Orthorhombic Nb5As from first principles

Nb5As was derived from Nb5Bi (Cmmm) by replacing Bi by As.

Structure relaxed by r2SCAN in the program VASP. Also run on that structure: BEEF-vdW (VASP). Relaxed separately: PBEsol (GPAW) and the machine-learned potential PET-OMat-S.

Computing times, on virtual CPUs of a shared AMD EPYC server
Method | k-points | One run
r2SCAN (VASP) | 9×9×12 | not given
r2SCAN (GPAW) | 9×9×12 | 7.2 min on 8 CPUs
PBEsol (GPAW) | 9×9×12 | 2.2 min on 8 CPUs
BEEF-vdW (VASP) | 9×9×12 | not given
PET-OMat-S | n/a | under 1 s on 1 CPU
One run is the wall time to compute the 6-atom cell from scratch, at fixed geometry with those k-points, plus any analysis of its bands, orbitals and charges, which differs between methods.

BEEF-vdW is a GGA with nonlocal correlation for dispersion forces, fitted with surface chemistry in mind. The density of states is a broadened average over interpolated bands, and can be 20% or more from the value at the Fermi level itself.

Formation energy (eV/atom): r2SCAN gives −0.240, PBEsol gives −0.215, PET-OMat-S gives −0.171
Volume per atom (Å³): r2SCAN gives 17.40, PBEsol gives 16.91, PET-OMat-S gives 17.75
Bulk modulus (GPa): PET-OMat-S gives 165
Density of states at E_F (states/eV per atom): r2SCAN gives 0.72, PBEsol gives 0.81, BEEF-vdW gives 0.82

It has no band gap in r2SCAN, and the states at the Fermi level are mainly Nb d.

At 0 K, PET-OMat-S finds no imaginary vibration in a supercell of 12 atoms.

{"space_group": "Cmmm (No. 65)", "abc_angstrom": [4.459, 13.581, 3.448], "angles": [90, 90, 90], "sites": [["Nb", "2a", 0, 0, 0], ["Nb", "4i", 0, 0.3343, 0], ["Nb", "4j", 0, 0.1614, 0.5], ["As", "2c", 0, 0.5, 0.5]]}